Relaxed structures: Mn2Ni2PdCu

The Ni and Pd atoms of Mn2Ni2PdCu were arranged in different patterns on the sites that they share. All patterns used one cell of 12 atoms with 6 of these sites, and the atoms and the lattice relaxed.

Mn2Ni2PdCu (I4/mmm), I4/mmm order with 67% unlike pairs, spin-polarized, relaxed in r2SCAN (VASP):
{"group": "I4/mmm", "cell": {"a": 4.212, "c": 17.288}, "sites": [["Cu", "4d", 0, 0.5, 0.25], ["Mn", "8g", 0, 0.5, 0.0836], ["Ni", "2a", 0, 0, 0], ["Ni", "2b", 0, 0, 0.5], ["Ni", "4e", 0, 0, 0.3322], ["Pd", "4e", 0, 0, 0.1698]]}

Mn2Ni2PdCu (I4/mmm), I4/mmm order with 67% unlike pairs, spin-polarized, relaxed in PBEsol (VASP):
{"group": "I4/mmm", "cell": {"a": 4.196, "c": 16.735}, "sites": [["Cu", "4d", 0, 0.5, 0.25], ["Mn", "8g", 0, 0.5, 0.083], ["Ni", "2a", 0, 0, 0], ["Ni", "2b", 0, 0, 0.5], ["Ni", "4e", 0, 0, 0.3357], ["Pd", "4e", 0, 0, 0.1684]]}

Mn2Ni2PdCu (I4mm), spin-polarized, relaxed in PBEsol (VASP):
{"group": "I4mm", "cell": {"a": 4.2, "c": 16.736}, "sites": [["Cu", "4b", 0, 0.5, 0.2454], ["Mn", "4b", 0, 0.5, 0.092], ["Mn", "4b", 0, 0.5, 0.4132], ["Ni", "2a", 0, 0, 0.0018], ["Ni", "2a", 0, 0, 0.1662], ["Ni", "2a", 0, 0, 0.6695], ["Ni", "2a", 0, 0, 0.8308], ["Pd", "2a", 0, 0, 0.3277], ["Pd", "2a", 0, 0, 0.5029]]}

Mn2Ni2PdCu (I4/mmm), I4/mmm order with 56% unlike pairs, spin-polarized, relaxed in r2SCAN (VASP):
{"group": "I4/mmm", "cell": {"a": 4.201, "c": 17.398}, "sites": [["Cu", "4c", 0, 0.5, 0], ["Mn", "8g", 0, 0.5, 0.1666], ["Ni", "4e", 0, 0, 0.2511], ["Ni", "4e", 0, 0, 0.4193], ["Pd", "4e", 0, 0, 0.0822]]}

Mn2Ni2PdCu (I4/mmm), I4/mmm order with 56% unlike pairs, spin-polarized, relaxed in PBEsol (VASP):
{"group": "I4/mmm", "cell": {"a": 4.183, "c": 16.866}, "sites": [["Cu", "4c", 0, 0.5, 0], ["Mn", "8g", 0, 0.5, 0.1674], ["Ni", "4e", 0, 0, 0.2513], ["Ni", "4e", 0, 0, 0.4154], ["Pd", "4e", 0, 0, 0.0835]]}

Mn2Ni2PdCu (P4/mmm), spin-polarized, relaxed in r2SCAN (VASP):
{"group": "P4/mmm", "cell": {"a": 2.978, "c": 8.615}, "sites": [["Cu", "1b", 0, 0, 0.5], ["Mn", "2g", 0, 0, 0.1914], ["Ni", "2h", 0.5, 0.5, 0.3498], ["Pd", "1c", 0.5, 0.5, 0]]}

Mn2Ni2PdCu (P4/mmm), spin-polarized, relaxed in PBEsol (VASP):
{"group": "P4/mmm", "cell": {"a": 2.963, "c": 8.367}, "sites": [["Cu", "1b", 0, 0, 0.5], ["Mn", "2g", 0, 0, 0.1915], ["Ni", "2h", 0.5, 0.5, 0.3444], ["Pd", "1c", 0.5, 0.5, 0]]}
